Relaxed structures: Mn3Si

In Mn3Si, one Si atom in 8 was replaced by Pt or Au. All runs used one cell of 32 atoms, in which the atoms and the lattice relaxed.

Pt substituting for Si in Mn3Si (Fm-3m), 1 in 8, spin-polarized, relaxed in PBEsol (doubtful):
{"group": "Fm-3m", "cell": {"a": 11.184}, "sites": [["Mn", "8c", 0.25, 0.25, 0.25], ["Mn", "24e", 0, 0, 0.2564], ["Mn", "32f", 0.1231, 0.1231, 0.1231], ["Mn", "32f", 0.1306, 0.1306, 0.3694], ["Pt", "4b", 0, 0, 0.5], ["Si", "4a", 0, 0, 0], ["Si", "24d", 0, 0.25, 0.25]]}

Pt substituting for Si in Mn3Si (Fm-3m), 1 in 8, spin-polarized, relaxed in r2SCAN (doubtful):
{"group": "Fm-3m", "cell": {"a": 11.814}, "sites": [["Mn", "8c", 0.25, 0.25, 0.25], ["Mn", "24e", 0, 0, 0.2629], ["Mn", "32f", 0.1208, 0.1208, 0.1208], ["Mn", "32f", 0.1302, 0.1302, 0.3698], ["Pt", "4b", 0, 0, 0.5], ["Si", "4a", 0, 0, 0], ["Si", "24d", 0, 0.25, 0.25]]}

Au substituting for Si in Mn3Si (Fm-3m), 1 in 8, spin-polarized, relaxed in PBEsol (doubtful):
{"group": "Fm-3m", "cell": {"a": 11.219}, "sites": [["Au", "4b", 0, 0, 0.5], ["Mn", "8c", 0.25, 0.25, 0.25], ["Mn", "24e", 0, 0, 0.2542], ["Mn", "32f", 0.1231, 0.1231, 0.1231], ["Mn", "32f", 0.1313, 0.1313, 0.3687], ["Si", "4a", 0, 0, 0], ["Si", "24d", 0, 0.25, 0.25]]}

Au substituting for Si in Mn3Si (Fm-3m), 1 in 8, spin-polarized, relaxed in r2SCAN (doubtful):
{"group": "Fm-3m", "cell": {"a": 11.859}, "sites": [["Au", "4b", 0, 0, 0.5], ["Mn", "8c", 0.25, 0.25, 0.25], ["Mn", "24e", 0, 0, 0.2604], ["Mn", "32f", 0.121, 0.121, 0.121], ["Mn", "32f", 0.1308, 0.1308, 0.3692], ["Si", "4a", 0, 0, 0], ["Si", "24d", 0, 0.25, 0.25]]}
